Relaxed structures: VW3Si8

In VW3Si8, every V atom was replaced by Ti, Nb or Ta. Each began in the structure of VW3Si8, and the atoms and the lattice relaxed within its symmetry.

VW3Si8 (Immm), relaxed in r2SCAN (VASP):
{"group": "Immm", "cell": {"a": 4.511, "b": 7.796, "c": 9.025}, "sites": [["Si", "4g", 0, 0.3296, 0], ["Si", "4h", 0, 0.3367, 0.5], ["Si", "8l", 0, 0.1642, 0.2455], ["V", "2a", 0, 0, 0], ["W", "2c", 0, 0, 0.5], ["W", "4j", 0, 0.5, 0.2494]]}

TiW3Si8 (Immm), relaxed in r2SCAN (VASP):
{"group": "Immm", "cell": {"a": 4.541, "b": 7.872, "c": 9.084}, "sites": [["Si", "4g", 0, 0.3315, 0], ["Si", "4h", 0, 0.3346, 0.5], ["Si", "8l", 0, 0.1651, 0.2484], ["Ti", "2a", 0, 0, 0], ["W", "2c", 0, 0, 0.5], ["W", "4j", 0, 0.5, 0.2513]]}

TiW3Si8 (Immm), relaxed in PBE (VASP):
{"group": "Immm", "cell": {"a": 4.564, "b": 7.932, "c": 9.13}, "sites": [["Si", "4g", 0, 0.3311, 0], ["Si", "4h", 0, 0.3346, 0.5], ["Si", "8l", 0, 0.1651, 0.2483], ["Ti", "2a", 0, 0, 0], ["W", "2c", 0, 0, 0.5], ["W", "4j", 0, 0.5, 0.2512]]}

NbW3Si8 (Immm), relaxed in PBE (VASP):
{"group": "Immm", "cell": {"a": 4.581, "b": 7.956, "c": 9.169}, "sites": [["Nb", "2a", 0, 0, 0], ["Si", "4g", 0, 0.3344, 0], ["Si", "4h", 0, 0.333, 0.5], ["Si", "8l", 0, 0.1661, 0.2507], ["W", "2c", 0, 0, 0.5], ["W", "4j", 0, 0.5, 0.2495]]}

TaW3Si8 (Immm), relaxed in r2SCAN (VASP):
{"group": "Immm", "cell": {"a": 4.56, "b": 7.887, "c": 9.127}, "sites": [["Si", "4g", 0, 0.3346, 0], ["Si", "4h", 0, 0.3331, 0.5], ["Si", "8l", 0, 0.166, 0.2509], ["Ta", "2a", 0, 0, 0], ["W", "2c", 0, 0, 0.5], ["W", "4j", 0, 0.5, 0.2496]]}

TaW3Si8 (Immm), relaxed in PBE (VASP):
{"group": "Immm", "cell": {"a": 4.583, "b": 7.95, "c": 9.173}, "sites": [["Si", "4g", 0, 0.3344, 0], ["Si", "4h", 0, 0.3329, 0.5], ["Si", "8l", 0, 0.1662, 0.251], ["Ta", "2a", 0, 0, 0], ["W", "2c", 0, 0, 0.5], ["W", "4j", 0, 0.5, 0.2497]]}
